Relaxed structures: Sc2In2GaN5

Shear strain was applied to Sc2In2GaN5 between [100] and [010]. The strain is the decrease of the right angle between them, in hundredths of a radian. Indices refer to the conventional cell of the ordered crystal (Cm). Only the atoms relaxed in the strained cells.

Sc2In2GaN5 (Cm), +1.5% shear strain between [100] and [010], relaxed in r2SCAN:
10
Lattice="-0.0241 -3.2007 0 -5.2394 1.561 0.0033 -1.4817 -1.6114 -6.8533" pbc="T T T"
N -2.871 -3.221 -6.231
In -4.329 -1.631 -5.513
N -5.821 -0.05 -4.798
Sc -1.963 -3.216 -4.063
N -3.325 -1.619 -3.389
In -4.786 -0.029 -2.727
N -1.101 -3.203 -1.997
Ga -2.392 -1.603 -1.358
N -3.755 -0.053 -0.725
Sc -0.012 -0.005 -0.025

Sc2In2GaN5 (Cm), +1.5% shear strain between [100] and [010], relaxed in PBEsol:
10
Lattice="-0.0239 -3.1917 0 -5.2127 1.5567 0.0001 -1.4784 -1.6068 -6.8356" pbc="T T T"
N -2.847 -3.212 -6.212
In -4.307 -1.626 -5.499
N -5.806 -0.05 -4.791
Sc -1.957 -3.207 -4.058
N -3.308 -1.614 -3.385
In -4.768 -0.029 -2.724
N -1.101 -3.194 -1.99
Ga -2.38 -1.602 -1.354
N -3.737 -0.051 -0.722
Sc -0.007 -0.005 -0.024

Sc2In2GaN5 (Cm), +3% shear strain between [100] and [010], relaxed in r2SCAN:
10
Lattice="-0.0481 -3.2007 0 -5.2274 1.5217 0.0033 -1.4938 -1.6224 -6.8533" pbc="T T T"
N -2.896 -3.243 -6.23
In -4.34 -1.661 -5.516
N -5.822 -0.1 -4.795
Sc -1.988 -3.23 -4.066
N -3.338 -1.637 -3.389
In -4.782 -0.056 -2.727
N -1.131 -3.208 -1.994
Ga -2.392 -1.597 -1.362
N -3.766 -0.113 -0.721
Sc -0.007 -0.009 -0.025

Sc2In2GaN5 (Cm), +3% shear strain between [100] and [010], relaxed in PBEsol:
10
Lattice="-0.0479 -3.1917 0 -5.2008 1.5175 0.0001 -1.4903 -1.6178 -6.8356" pbc="T T T"
N -2.871 -3.232 -6.211
In -4.318 -1.656 -5.501
N -5.807 -0.101 -4.789
Sc -1.982 -3.222 -4.061
N -3.32 -1.631 -3.385
In -4.765 -0.056 -2.724
N -1.129 -3.198 -1.988
Ga -2.384 -1.602 -1.357
N -3.745 -0.106 -0.72
Sc -5.204 1.507 -0.024

Sc2In2GaN5 (Cm), +4.5% shear strain between [100] and [010], relaxed in r2SCAN:
10
Lattice="-0.0722 -3.2007 0 -5.2153 1.4824 0.0033 -1.5058 -1.6334 -6.8533" pbc="T T T"
N -2.925 -3.268 -6.228
In -4.35 -1.689 -5.522
N -5.825 -0.154 -4.788
Sc -2.013 -3.244 -4.073
N -3.35 -1.654 -3.39
In -4.771 -0.077 -2.728
N -1.166 -3.214 -1.99
Ga -2.376 -1.567 -1.37
N -3.795 -0.198 -0.712
Sc -5.214 1.465 -0.021

Sc2In2GaN5 (Cm), +4.5% shear strain between [100] and [010], relaxed in PBEsol:
10
Lattice="-0.0718 -3.1917 0 -5.1888 1.4783 0.0001 -1.5023 -1.6288 -6.8356" pbc="T T T"
N -2.899 -3.256 -6.209
In -4.328 -1.683 -5.506
N -5.809 -0.153 -4.784
Sc -2.007 -3.237 -4.067
N -3.332 -1.649 -3.384
In -4.756 -0.077 -2.725
N -1.163 -3.203 -1.984
Ga -2.374 -1.582 -1.365
N -3.769 -0.181 -0.712
Sc -5.185 1.459 -0.024
